Relaxed structures from a DFT study of Zn on Zr's site in Pb2ZrTiO6 (R3m)

They can include metastable forms and reference structures, such as a clean host or a free molecule. Learned potentials proposed many of the starting structures, and made any amorphous part.

A periodic cell (36 O, 12 Pb, 6 Ti, 1 Zn and 5 Zr atoms, charge -1, net moment 1 μB), relaxed in DD-RSH-CAM:
60
Lattice="5.7339 -6.621 -4.7477 -2.867 8.2762 -4.7477 5.7339 6.621 4.7477" pbc="T T T"
Pb 2.841 1.72 -9.444
O 4.144 2.24 -7.584
Ti 2.901 1.696 -6.226
O 7.109 5.688 -5.371
O 5.757 -1.672 -5.347
O 4.251 0.772 -5.302
O 2.841 3.294 -5.306
O 1.437 5.755 -5.346
O 4.265 5.833 -5.342
Pb 2.97 -1.633 -4.714
Pb 0.086 3.232 -4.732
Pb 5.702 3.32 -4.705
Zr 5.804 0.02 -3.888
Zr 2.861 5.018 -3.858
Zr 8.646 4.96 -3.939
O 4.354 -0.953 -2.909
O 7.322 -0.891 -2.896
O 5.724 1.747 -2.897
O 7.125 4.018 -2.941
O 1.347 4.062 -2.898
O 4.405 4.158 -2.911
O 8.426 6.642 -2.879
O 2.702 6.775 -2.89
O 7.21 9.055 -2.895
O 1.522 9.234 -2.924
O 4.22 9.008 -2.847
Pb 2.176 11.306 -2.452
Pb 5.598 -3.226 -2.412
Pb 8.712 1.843 -2.418
Pb 5.939 6.652 -2.429
Pb -0.009 6.794 -2.416
Pb 2.892 1.631 -2.256
Ti 2.794 -1.697 -1.482
Ti 8.49 -1.578 -1.495
Ti 0.031 3.333 -1.491
Ti 5.786 3.344 -1.511
Ti 2.953 8.207 -1.499
O 2.994 -0.04 -0.598
O 8.665 -0.026 -0.581
O 1.404 2.471 -0.591
O 7.197 2.485 -0.593
O 10.049 2.488 -0.585
O 4.395 2.583 -0.621
O 5.83 4.988 -0.621
O 1.378 7.51 -0.635
O 7.118 7.487 -0.586
O 2.837 9.929 -0.638
O 4.247 7.426 -0.531
O 4.35 12.476 -0.483
Pb 5.447 0.129 -0.042
Pb 2.911 4.744 0.01
Zn 2.627 1.601 0.919
Zr 8.521 1.653 0.897
Zr 5.778 6.551 0.9
O 2.901 3.367 1.846
O 4.318 5.566 1.844
O 5.714 8.322 1.85
O 8.654 3.4 1.871
O 7.358 5.783 1.874
O 4.337 10.63 1.857

A periodic cell (36 O, 12 Pb, 6 Ti, 1 Zn and 5 Zr atoms, charge -2), relaxed in DD-RSH-CAM:
60
Lattice="5.7339 -6.621 -4.7477 -2.867 8.2762 -4.7477 5.7339 6.621 4.7477" pbc="T T T"
O 4.162 2.271 -7.594
Ti 2.9 1.685 -6.229
O 1.44 5.768 -5.351
O 5.745 -1.72 -5.291
O 4.254 0.796 -5.306
O 2.823 3.29 -5.317
O 7.104 5.726 -5.324
O 4.283 5.772 -5.338
Pb 5.739 -6.485 -4.711
Pb 2.933 -1.635 -4.718
Pb 0.082 3.23 -4.725
Pb 5.762 3.373 -4.735
Zr 5.775 0.022 -3.895
Zr 2.869 4.992 -3.853
Zr 8.65 4.984 -3.928
O 4.3 -0.936 -2.912
O 7.245 -0.93 -2.89
O 5.739 1.74 -2.892
O 1.35 4.043 -2.892
O 7.111 4.038 -2.938
O 4.4 4.112 -2.901
O 2.764 6.72 -2.882
O 8.448 6.652 -2.863
O 4.188 9.033 -2.867
O 7.197 9.036 -2.902
O 1.459 9.061 -2.9
Pb 0.058 6.979 -2.5
Pb 5.678 -3.19 -2.403
Pb 8.696 1.793 -2.428
Pb 5.921 6.656 -2.436
Pb 2.869 1.631 -2.255
Ti 2.803 -1.704 -1.5
Ti 8.565 -1.627 -1.482
Ti 5.761 3.323 -1.522
Ti 0.016 3.356 -1.49
Ti 2.92 8.249 -1.495
O 2.946 -0.063 -0.611
O 8.622 -0.041 -0.567
O 10.046 2.446 -0.595
O 1.395 2.452 -0.589
O 4.394 2.517 -0.609
O 7.2 2.495 -0.608
O 5.797 4.969 -0.609
O 1.396 7.473 -0.605
O 4.266 7.452 -0.558
O 7.125 7.477 -0.591
O 2.812 9.898 -0.6
O 4.353 12.443 -0.493
Pb 5.454 0.094 -0.018
Pb 2.853 4.789 0.056
Zr 8.527 1.646 0.877
Zr 5.738 6.563 0.883
Zn 2.698 1.662 0.953
O 5.72 8.324 1.836
O 2.941 3.41 1.863
O 8.645 3.397 1.852
O 4.235 5.706 1.868
O 7.308 5.76 1.86
O 4.328 10.611 1.866
Pb 5.287 3.096 2.209

A periodic cell (36 O, 12 Pb, 6 Ti, 1 Zn and 5 Zr atoms, charge -1, net moment 1 μB), relaxed in DD-RSH-CAM:
60
Lattice="5.7339 -6.621 -4.7477 -2.867 8.2762 -4.7477 5.7339 6.621 4.7477" pbc="T T T"
O 4.187 2.306 -7.587
Ti 2.907 1.703 -6.234
O 4.327 5.747 -5.383
O 1.446 5.779 -5.351
O 5.771 -1.722 -5.279
O 4.277 0.812 -5.31
O 2.82 3.286 -5.309
O 7.133 5.732 -5.333
Pb 5.766 -6.445 -4.707
Pb 2.917 -1.624 -4.737
Pb 0.085 3.219 -4.708
Pb 5.767 3.405 -4.734
Zr 5.749 0.043 -3.876
Zr 2.879 4.985 -3.883
Zr 8.65 5.006 -3.902
O 4.289 -0.946 -2.906
O 7.268 -0.906 -2.904
O 5.752 1.758 -2.885
O 1.37 4.031 -2.89
O 4.402 4.101 -2.906
O 7.124 4.055 -2.928
O 2.815 6.711 -2.888
O 8.484 6.669 -2.851
O 1.475 9.015 -2.884
O 7.221 9.06 -2.893
O 4.184 9.072 -2.846
Pb 0.035 7.006 -2.502
Pb 5.594 -3.175 -2.438
Pb 8.664 1.882 -2.442
Pb 5.935 6.625 -2.419
Pb 2.648 11.344 -2.425
Pb 2.839 1.69 -2.277
Ti 2.795 -1.69 -1.505
Ti 8.593 -1.569 -1.46
Ti 5.731 3.305 -1.496
Ti 0.023 3.36 -1.477
Ti 2.92 8.225 -1.511
O 2.919 -0.072 -0.605
O 1.388 2.431 -0.604
O 4.368 2.502 -0.59
O 7.189 2.501 -0.588
O 10.045 2.465 -0.583
O 5.782 4.968 -0.624
O 1.441 7.394 -0.597
O 4.238 7.384 -0.55
O 7.13 7.456 -0.581
O 2.829 9.884 -0.597
O 4.325 12.392 -0.557
O 8.641 -0.025 -0.548
Pb 2.775 5.05 -0.053
Pb 5.474 0.094 -0.005
Zn 2.77 1.588 0.836
Zr 8.549 1.645 0.871
Zr 5.732 6.537 0.886
O 4.203 5.583 1.828
O 5.706 8.293 1.832
O 2.882 3.352 1.891
O 8.658 3.391 1.854
O 7.288 5.719 1.863
O 4.337 10.615 1.875

A periodic cell (36 O, 12 Pb, 6 Ti, 1 Zn and 5 Zr atoms), relaxed in DD-RSH-CAM:
60
Lattice="5.7339 -6.621 -4.7477 -2.867 8.2762 -4.7477 5.7339 6.621 4.7477" pbc="T T T"
O 3.168 0.172 -7.636
O 3.846 3.108 -7.649
Pb 2.861 4.959 -7.003
Ti 2.773 1.613 -6.236
O 5.505 -1.633 -5.439
O 4.342 0.992 -5.366
O 2.619 3.343 -5.371
O 4.369 5.541 -5.396
O 1.636 5.945 -5.428
O 7.201 5.88 -5.266
Pb 5.776 3.292 -4.704
Zr 5.652 -0.02 -3.895
Zr 8.644 5.019 -3.903
Zr 2.862 4.959 -3.842
O 3.617 -3.348 -2.972
O 6.778 -1.511 -2.974
O 4.06 -0.671 -2.921
O 5.877 1.693 -2.855
O 4.35 4.01 -2.894
O 1.26 4.204 -2.925
O 7.097 4.192 -2.885
O 2.952 6.715 -2.872
O 7.142 8.755 -2.914
O 4.231 9.155 -2.862
O 1.553 9.053 -2.811
Pb 8.738 1.661 -2.486
Pb 2.667 11.248 -2.55
Pb -0.043 6.576 -2.422
Pb 5.637 6.61 -2.405
Pb 2.947 1.709 -2.255
Ti 0.001 3.317 -1.573
Ti 8.703 -1.748 -1.478
Ti 2.829 -1.576 -1.476
Ti 5.819 3.307 -1.472
Ti 2.828 8.213 -1.446
O 10.131 2.297 -0.678
O 1.436 2.655 -0.653
O 8.45 -0.057 -0.634
O 4.437 2.474 -0.591
O 5.673 4.958 -0.566
O 7.245 7.337 -0.561
O 4.36 7.505 -0.583
O 2.802 -0.047 -0.518
O 7.255 2.614 -0.497
O 1.499 7.345 -0.511
O 2.806 9.899 -0.547
O 4.505 12.294 -0.544
Pb 5.685 9.877 -0.081
Pb 5.535 0.067 0.033
Pb 0.129 0.255 -0.004
Pb 2.853 4.678 0
Pb 8.639 4.889 -0.006
Zr 8.631 1.511 0.809
Zr 5.721 6.532 0.915
Zn 2.827 1.675 1.103
O 5.8 8.331 1.81
O 4.312 10.591 1.816
O 3.182 3.465 1.897
O 7.204 5.526 1.897
O 4.062 5.896 1.88

A periodic cell (36 O, 12 Pb, 6 Ti and 6 Zr atoms), relaxed in DD-RSH-CAM:
60
Lattice="5.7339 -6.621 -4.7477 -2.867 8.2762 -4.7477 5.7339 6.621 4.7477" pbc="T T T"
O 4.239 2.392 -7.636
Ti 2.843 1.673 -6.237
O 5.71 -1.683 -5.342
O 4.295 0.809 -5.34
O 2.872 3.275 -5.327
O 1.441 5.781 -5.346
O 4.321 5.768 -5.338
O 7.169 5.78 -5.34
Pb 2.911 -1.669 -4.74
Pb 5.681 3.318 -4.736
Pb -2.846 8.247 -4.73
Pb 2.881 8.287 -4.729
Zr 5.755 0.002 -3.878
Zr 8.578 4.933 -3.87
Zr 2.834 4.961 -3.868
O 4.25 -0.921 -2.897
O 7.232 -0.929 -2.891
O 5.702 1.739 -2.886
O 1.345 4.051 -2.882
O 4.347 4.063 -2.901
O 7.053 4.083 -2.888
O 2.9 6.71 -2.889
O 8.652 6.686 -2.908
O 1.526 9.038 -2.887
O 7.268 9.015 -2.884
O 4.225 9.062 -2.899
Pb 5.7 -3.216 -2.416
Pb 8.721 1.592 -2.4
Pb 2.934 1.706 -2.391
Pb -0.13 6.629 -2.411
Pb 5.691 6.595 -2.392
Pb 2.895 11.525 -2.398
Ti 2.858 -1.652 -1.492
Ti 8.608 -1.691 -1.495
Ti 0.028 3.303 -1.491
Ti 5.778 3.285 -1.493
Ti 2.851 8.241 -1.495
O 2.87 -0.024 -0.585
O 8.606 -0.023 -0.604
O 1.432 2.476 -0.586
O 4.313 2.464 -0.593
O 7.156 2.482 -0.577
O 10.052 2.455 -0.597
O 5.709 4.948 -0.595
O 1.457 7.431 -0.573
O 4.298 7.441 -0.597
O 7.178 7.426 -0.591
O 2.881 9.911 -0.599
O 4.324 12.395 -0.593
Pb 2.903 4.962 0.013
Pb 5.697 9.905 0.017
Zr 2.87 1.646 0.888
Zr 8.627 1.628 0.874
Zr 5.77 6.596 0.877
O 4.207 5.769 1.845
O 4.377 10.698 1.849
O 2.905 3.4 1.856
O 8.635 3.382 1.851
O 7.27 5.714 1.86
O 5.692 8.35 1.853

A periodic cell (36 O, 12 Pb, 6 Ti, 1 Zn and 5 Zr atoms, charge -1, net moment 1 μB), relaxed in HSE06:
60
Lattice="5.7339 -6.621 -4.7477 -2.867 8.2762 -4.7477 5.7339 6.621 4.7477" pbc="T T T"
O 4 2.472 -7.588
Ti 2.93 1.678 -6.223
O 5.674 -1.642 -5.363
O 7.173 5.787 -5.382
O 4.306 0.871 -5.305
O 2.75 3.306 -5.272
O 4.341 5.711 -5.348
O 1.481 5.846 -5.345
Pb 0.066 3.256 -4.761
Pb 5.688 -6.516 -4.701
Pb 2.884 -1.59 -4.732
Pb 5.729 3.3 -4.744
Zr 5.786 -0.021 -3.88
Zr 2.9 4.983 -3.882
Zr 8.617 4.987 -3.93
O 7.228 -1.051 -2.901
O 4.245 -0.806 -2.898
O 5.866 1.738 -2.917
O 4.367 4.058 -2.878
O 7.062 4.14 -2.927
O 1.285 4.227 -2.893
O 8.515 6.693 -2.863
O 2.837 6.752 -2.878
O 7.077 8.978 -2.875
O 1.467 9.095 -2.889
O 4.091 9.214 -2.871
Pb 2.321 11.134 -2.474
Pb 5.687 -3.29 -2.405
Pb 8.626 1.807 -2.448
Pb 0.066 6.541 -2.442
Pb 5.958 6.698 -2.439
Pb 2.891 1.566 -2.29
Ti 2.796 -1.705 -1.48
Ti 8.564 -1.578 -1.486
Ti 0.014 3.284 -1.492
Ti 5.758 3.364 -1.511
Ti 2.897 8.146 -1.516
O 2.899 -0.015 -0.572
O 8.542 -0.017 -0.559
O 10.088 2.418 -0.563
O 4.45 2.453 -0.624
O 1.431 2.559 -0.581
O 7.257 2.575 -0.631
O 1.463 7.395 -0.602
O 7.17 7.412 -0.568
O 4.321 7.527 -0.569
O 2.737 9.933 -0.604
O 5.721 4.969 -0.545
O 4.403 12.401 -0.465
Pb 5.412 0.104 -0.078
Pb 2.899 4.724 -0.012
Zn 2.672 1.516 0.941
Zr 8.504 1.697 0.876
Zr 5.719 6.575 0.912
O 3.073 3.338 1.814
O 8.693 3.444 1.866
O 4.168 5.804 1.876
O 7.265 5.753 1.899
O 5.799 8.388 1.854
O 4.291 10.624 1.861

A periodic cell (36 O, 12 Pb, 6 Ti, 1 Zn and 5 Zr atoms, charge -1, net moment 1 μB), relaxed in DD-RSH-CAM:
60
Lattice="5.7339 -6.621 -4.7477 -2.867 8.2762 -4.7477 5.7339 6.621 4.7477" pbc="T T T"
O 4.232 2.453 -7.587
Ti 2.824 1.616 -6.191
O 5.766 -1.61 -5.372
O 2.865 3.295 -5.371
O 1.467 5.783 -5.37
O 4.277 0.827 -5.306
O 4.343 5.807 -5.319
O 7.189 5.85 -5.319
Pb 2.887 -1.667 -4.717
Pb 5.756 3.339 -4.728
Pb -0.025 3.352 -4.732
Zr 5.76 0.031 -3.868
Zr 2.875 4.978 -3.902
Zr 8.616 5.018 -3.882
O 4.309 -0.928 -2.91
O 7.28 -0.863 -2.88
O 5.8 1.785 -2.887
O 1.334 4.132 -2.928
O 4.396 4.124 -2.893
O 7.095 4.15 -2.906
O 2.815 6.709 -2.888
O 8.661 6.791 -2.902
O 1.608 9.141 -2.866
O 7.26 9.071 -2.916
O 4.251 9.029 -2.836
Pb 5.533 -3.231 -2.447
Pb 8.64 1.639 -2.389
Pb 0.075 6.615 -2.379
Pb 5.623 6.6 -2.392
Pb 2.836 1.681 -2.248
Ti 8.56 -1.675 -1.515
Ti 2.782 -1.64 -1.485
Ti 0.013 3.324 -1.496
Ti 5.766 3.321 -1.498
Ti 2.856 8.315 -1.501
O 2.967 -0.027 -0.597
O 8.702 0.036 -0.602
O 4.391 2.517 -0.597
O 7.205 2.525 -0.585
O 10.084 2.514 -0.58
O 1.45 2.575 -0.608
O 5.744 4.984 -0.584
O 7.163 7.439 -0.582
O 1.42 7.49 -0.601
O 4.299 7.463 -0.584
O 2.846 9.938 -0.561
O 4.379 12.418 -0.524
Pb 11.291 0.02 -0.046
Pb 5.47 0.067 0.007
Pb 2.867 4.829 0.036
Zr 8.538 1.633 0.89
Zn 2.872 1.695 0.9
Zr 5.736 6.622 0.887
O 8.698 3.403 1.851
O 3.021 3.465 1.898
O 4.25 5.795 1.874
O 7.307 5.76 1.873
O 5.751 8.385 1.86
O 4.383 10.73 1.854
Pb 5.392 3.169 2.237
